Relaxed structures: CuNiIrS4

In CuNiIrS4, one Ni atom in 4 was replaced by Mn or Co. All runs used one cell of 28 atoms, in which the atoms and the lattice relaxed.

CuNiIrS4 (Imma), relaxed in vdW-DF (SIESTA):
{"group": "Imma", "cell": {"a": 7.017, "b": 7.146, "c": 9.938}, "sites": [["Cu", "4e", 0, 0.25, 0.63], ["Ir", "4a", 0, 0, 0], ["Ni", "4c", 0.25, 0.25, 0.25], ["S", "8h", 0, 0.0283, 0.2416], ["S", "8i", 0.229, 0.25, 0.0116]]}

Mn substituting for Ni in CuNiIrS4 (Imma), 1 in 4, spin-polarized, relaxed in PBEsol (our DFT code):
{"group": "P2/m", "cell": {"a": 6.741, "b": 6.931, "c": 9.568, "beta": 91.1}, "sites": [["Cu", "2m", 0.2608, 0, 0.8745], ["Cu", "2n", 0.2554, 0.5, 0.6171], ["Ir", "4o", 0.2432, 0.2501, 0.2479], ["Mn", "1b", 0, 0.5, 0], ["Ni", "1c", 0, 0, 0.5], ["Ni", "1e", 0.5, 0.5, 0], ["Ni", "1g", 0.5, 0, 0.5], ["S", "2m", 0.0127, 0, 0.2622], ["S", "2m", 0.4746, 0, 0.2641], ["S", "2n", 0.0095, 0.5, 0.2424], ["S", "2n", 0.4765, 0.5, 0.2375], ["S", "4o", 0.2497, 0.2216, 0.4921], ["S", "4o", 0.2528, 0.2731, 0.0033]]}

Mn substituting for Ni in CuNiIrS4 (Imma), 1 in 4, spin-polarized, relaxed in vdW-DF (SIESTA):
{"group": "P2/m", "cell": {"a": 7.022, "b": 7.175, "c": 9.946, "beta": 90.57}, "sites": [["Cu", "2m", 0.2553, 0, 0.876], ["Cu", "2n", 0.2548, 0.5, 0.6169], ["Ir", "4o", 0.2474, 0.2498, 0.2499], ["Mn", "1b", 0, 0.5, 0], ["Ni", "1c", 0, 0, 0.5], ["Ni", "1e", 0.5, 0.5, 0], ["Ni", "1g", 0.5, 0, 0.5], ["S", "2m", 0.0192, 0, 0.2618], ["S", "2m", 0.4752, 0, 0.2631], ["S", "2n", 0.0169, 0.5, 0.2425], ["S", "2n", 0.4758, 0.5, 0.2391], ["S", "4o", 0.25, 0.221, 0.491], ["S", "4o", 0.2531, 0.2742, 0.007]]}

Co substituting for Ni in CuNiIrS4 (Imma), 1 in 4, relaxed in PBEsol (our DFT code):
{"group": "P2/m", "cell": {"a": 6.722, "b": 6.901, "c": 9.569, "beta": 90.12}, "sites": [["Co", "1d", 0.5, 0, 0], ["Cu", "2m", 0.2515, 0, 0.6224], ["Cu", "2n", 0.2519, 0.5, 0.8785], ["Ir", "4o", 0.2483, 0.2506, 0.2491], ["Ni", "1a", 0, 0, 0], ["Ni", "1f", 0, 0.5, 0.5], ["Ni", "1h", 0.5, 0.5, 0.5], ["S", "2m", 0.0161, 0, 0.2368], ["S", "2m", 0.4813, 0, 0.2339], ["S", "2n", 0.0155, 0.5, 0.2629], ["S", "2n", 0.4814, 0.5, 0.2628], ["S", "4o", 0.25, 0.2767, 0.4937], ["S", "4o", 0.2536, 0.2215, 0.0057]]}

Co substituting for Ni in CuNiIrS4 (Imma), 1 in 4, relaxed in r2SCAN (our DFT code):
{"group": "P2/m", "cell": {"a": 6.783, "b": 6.956, "c": 9.652, "beta": 90.03}, "sites": [["Co", "1b", 0, 0.5, 0], ["Cu", "2m", 0.2497, 0, 0.8779], ["Cu", "2n", 0.2491, 0.5, 0.6228], ["Ir", "4o", 0.2509, 0.2495, 0.2492], ["Ni", "1c", 0, 0, 0.5], ["Ni", "1e", 0.5, 0.5, 0], ["Ni", "1g", 0.5, 0, 0.5], ["S", "2m", 0.0186, 0, 0.2624], ["S", "2m", 0.483, 0, 0.2626], ["S", "2n", 0.0185, 0.5, 0.2352], ["S", "2n", 0.4825, 0.5, 0.2369], ["S", "4o", 0.2474, 0.2773, 0.0063], ["S", "4o", 0.2502, 0.2238, 0.4932]]}

Co substituting for Ni in CuNiIrS4 (Imma), 1 in 4, relaxed in vdW-DF (SIESTA):
{"group": "P2/m", "cell": {"a": 6.996, "b": 7.139, "c": 9.935, "beta": 90.05}, "sites": [["Co", "1b", 0, 0.5, 0], ["Cu", "2m", 0.2501, 0, 0.8804], ["Cu", "2n", 0.2488, 0.5, 0.6211], ["Ir", "4o", 0.2501, 0.2497, 0.2493], ["Ni", "1c", 0, 0, 0.5], ["Ni", "1e", 0.5, 0.5, 0], ["Ni", "1g", 0.5, 0, 0.5], ["S", "2m", 0.0206, 0, 0.2615], ["S", "2m", 0.48, 0, 0.2619], ["S", "2n", 0.0201, 0.5, 0.2348], ["S", "2n", 0.4795, 0.5, 0.2375], ["S", "4o", 0.2465, 0.2796, 0.008], ["S", "4o", 0.25, 0.2224, 0.4914]]}
